Relaxed structures: In3AsSb2

Biaxial strain was applied to In3AsSb2 in the (001) plane. Positive strain is tensile. The atoms and the rest of the lattice relaxed, so that the only stress is the imposed one.

In3AsSb2 (Imm2), +0.75% biaxial strain in the (001) plane, relaxed in PBEsol:
{"group": "Imm2", "cell": {"a": 4.547, "b": 13.632, "c": 6.306}, "sites": [["As", "2b", 0, 0.5, 0.253], ["In", "2a", 0, 0, 0.9803], ["In", "4d", 0, 0.3419, 0.0099], ["Sb", "4d", 0, 0.166, 0.2484]]}

In3AsSb2 (Imm2), +1.5% biaxial strain in the (001) plane, relaxed in PBEsol:
{"group": "Imm2", "cell": {"a": 4.581, "b": 13.733, "c": 6.25}, "sites": [["As", "2b", 0, 0.5, 0.7468], ["In", "2a", 0, 0, 0.0196], ["In", "4d", 0, 0.342, 0.9902], ["Sb", "4d", 0, 0.1661, 0.7516]]}

In3AsSb2 (Imm2), +2.25% biaxial strain in the (001) plane, relaxed in PBEsol:
{"group": "Imm2", "cell": {"a": 4.615, "b": 13.835, "c": 6.195}, "sites": [["As", "2b", 0, 0.5, 0.2535], ["In", "2a", 0, 0, 0.9805], ["In", "4d", 0, 0.3421, 0.0097], ["Sb", "4d", 0, 0.1663, 0.2483]]}

In3AsSb2 (Imm2), +2.25% biaxial strain in the (001) plane, other dimensions held, relaxed in PBEsol:
{"group": "Imm2", "cell": {"a": 4.615, "b": 13.835, "c": 6.361}, "sites": [["As", "2b", 0, 0.5, 0.2524], ["In", "2a", 0, 0, 0.9806], ["In", "4d", 0, 0.3419, 0.0097], ["Sb", "4d", 0, 0.166, 0.2488]]}
